Relaxed structures: Ca3MnO4

Biaxial strain was applied to Ca3MnO4 in the (010) plane. Positive strain is tensile. Indices refer to the conventional cell of the ordered crystal (C2/m). On the cubic axes of the simpler crystal in which Ca and Mn aren't told apart, (010) is of the type {110}. The atoms and the rest of the lattice relaxed, so that the only stress is the imposed one.

Ca3MnO4 (C2/m), spin-polarized, relaxed in PBEsol (GPAW):
{"group": "C2/m", "cell": {"a": 10.927, "b": 3.32, "c": 5.742, "beta": 99.73}, "sites": [["Ca", "2d", 0, 0.5, 0.5], ["Ca", "4i", 0.2486, 0.5, 0.2453], ["Mn", "2a", 0, 0, 0], ["O", "4i", 0.1189, 0.5, 0.8813], ["O", "4i", 0.125, 0, 0.3697]]}

Ca3MnO4 (C2/m), -0.5% biaxial strain in the (010) plane, spin-polarized, relaxed in PBEsol (GPAW):
{"group": "C2/m", "cell": {"a": 10.873, "b": 3.332, "c": 5.713, "beta": 99.74}, "sites": [["Ca", "2d", 0, 0.5, 0.5], ["Ca", "4i", 0.2488, 0.5, 0.2453], ["Mn", "2a", 0, 0, 0], ["O", "4i", 0.1191, 0.5, 0.881], ["O", "4i", 0.1248, 0, 0.3689]]}

Ca3MnO4 (C2/m), +0.5% biaxial strain in the (010) plane, spin-polarized, relaxed in PBEsol (GPAW):
{"group": "C2/m", "cell": {"a": 10.982, "b": 3.309, "c": 5.771, "beta": 99.74}, "sites": [["Ca", "2d", 0, 0.5, 0.5], ["Ca", "4i", 0.2483, 0.5, 0.2453], ["Mn", "2a", 0, 0, 0], ["O", "4i", 0.1188, 0.5, 0.8817], ["O", "4i", 0.1253, 0, 0.3706]]}

Ca3MnO4 (C2/m), +1% biaxial strain in the (010) plane, spin-polarized, relaxed in PBEsol (GPAW):
{"group": "C2/m", "cell": {"a": 11.037, "b": 3.298, "c": 5.799, "beta": 99.74}, "sites": [["Ca", "2d", 0, 0.5, 0.5], ["Ca", "4i", 0.2481, 0.5, 0.2454], ["Mn", "2a", 0, 0, 0], ["O", "4i", 0.1186, 0.5, 0.8821], ["O", "4i", 0.1255, 0, 0.3716]]}

Ca3MnO4 (C2/m), +1% biaxial strain in the (010) plane, other dimensions held, spin-polarized, relaxed in PBEsol (GPAW):
{"group": "C2/m", "cell": {"a": 11.037, "b": 3.32, "c": 5.799, "beta": 99.74}, "sites": [["Ca", "2d", 0, 0.5, 0.5], ["Ca", "4i", 0.2481, 0.5, 0.2453], ["Mn", "2a", 0, 0, 0], ["O", "4i", 0.1188, 0.5, 0.8818], ["O", "4i", 0.1254, 0, 0.3709]]}
